Relaxed structures: La3In

In La3In, every In atom was replaced by Mg, Al, Sn or Pb. Each began in the structure of La3In, and the atoms and the lattice relaxed within its symmetry.

La3In (Pm-3m), relaxed in r2SCAN+D3(BJ) (VASP):
{"group": "Pm-3m", "cell": {"a": 5.036}, "sites": [["In", "1a", 0, 0, 0], ["La", "3c", 0, 0.5, 0.5]]}

La3In (Pm-3m), relaxed in LDA (CP2K):
{"group": "Pm-3m", "cell": {"a": 4.961}, "sites": [["In", "1a", 0, 0, 0], ["La", "3c", 0, 0.5, 0.5]]}

La3Mg (Pm-3m), relaxed in r2SCAN (VASP):
{"group": "Pm-3m", "cell": {"a": 5.137}, "sites": [["La", "3c", 0, 0.5, 0.5], ["Mg", "1a", 0, 0, 0]]}

La3Mg (Pm-3m), relaxed in r2SCAN+D3(BJ) (VASP):
{"group": "Pm-3m", "cell": {"a": 5.087}, "sites": [["La", "3c", 0, 0.5, 0.5], ["Mg", "1a", 0, 0, 0]]}

La3Mg (Pm-3m), relaxed in LDA (CP2K):
{"group": "Pm-3m", "cell": {"a": 5.035}, "sites": [["La", "3c", 0, 0.5, 0.5], ["Mg", "1a", 0, 0, 0]]}

La3Al (Pm-3m), relaxed in r2SCAN (VASP):
{"group": "Pm-3m", "cell": {"a": 4.988}, "sites": [["Al", "1a", 0, 0, 0], ["La", "3c", 0, 0.5, 0.5]]}

La3Al (Pm-3m), relaxed in r2SCAN+D3(BJ) (VASP):
{"group": "Pm-3m", "cell": {"a": 4.945}, "sites": [["Al", "1a", 0, 0, 0], ["La", "3c", 0, 0.5, 0.5]]}

La3Al (Pm-3m), relaxed in LDA (CP2K):
{"group": "Pm-3m", "cell": {"a": 4.895}, "sites": [["Al", "1a", 0, 0, 0], ["La", "3c", 0, 0.5, 0.5]]}

La3Sn (Pm-3m), relaxed in r2SCAN (VASP):
{"group": "Pm-3m", "cell": {"a": 5.044}, "sites": [["La", "3c", 0, 0.5, 0.5], ["Sn", "1a", 0, 0, 0]]}

La3Sn (Pm-3m), relaxed in r2SCAN+D3(BJ) (VASP):
{"group": "Pm-3m", "cell": {"a": 5.004}, "sites": [["La", "3c", 0, 0.5, 0.5], ["Sn", "1a", 0, 0, 0]]}

La3Sn (Pm-3m), relaxed in LDA (CP2K):
{"group": "Pm-3m", "cell": {"a": 4.947}, "sites": [["La", "3c", 0, 0.5, 0.5], ["Sn", "1a", 0, 0, 0]]}

La3Pb (Pm-3m), relaxed in r2SCAN (VASP):
{"group": "Pm-3m", "cell": {"a": 5.079}, "sites": [["La", "3c", 0, 0.5, 0.5], ["Pb", "1a", 0, 0, 0]]}

La3Pb (Pm-3m), relaxed in r2SCAN+D3(BJ) (VASP):
{"group": "Pm-3m", "cell": {"a": 5.039}, "sites": [["La", "3c", 0, 0.5, 0.5], ["Pb", "1a", 0, 0, 0]]}

La3Pb (Pm-3m), relaxed in LDA (CP2K):
{"group": "Pm-3m", "cell": {"a": 4.98}, "sites": [["La", "3c", 0, 0.5, 0.5], ["Pb", "1a", 0, 0, 0]]}

La3Al (Pm-3m), held on the lattice of La3In, relaxed in r2SCAN (VASP):
{"group": "Pm-3m", "cell": {"a": 5.076}, "sites": [["Al", "1a", 0, 0, 0], ["La", "3c", 0, 0.5, 0.5]]}

La3Al (Pm-3m), held on the lattice of La3In, relaxed in PBEsol (VASP):
{"group": "Pm-3m", "cell": {"a": 4.967}, "sites": [["Al", "1a", 0, 0, 0], ["La", "3c", 0, 0.5, 0.5]]}

La3Al (Pm-3m), held on the lattice of La3In, relaxed in r2SCAN+D3(BJ) (VASP):
{"group": "Pm-3m", "cell": {"a": 5.034}, "sites": [["Al", "1a", 0, 0, 0], ["La", "3c", 0, 0.5, 0.5]]}

La3Al (Pm-3m), held on the lattice of La3In, relaxed in LDA (CP2K):
{"group": "Pm-3m", "cell": {"a": 4.961}, "sites": [["Al", "1a", 0, 0, 0], ["La", "3c", 0, 0.5, 0.5]]}
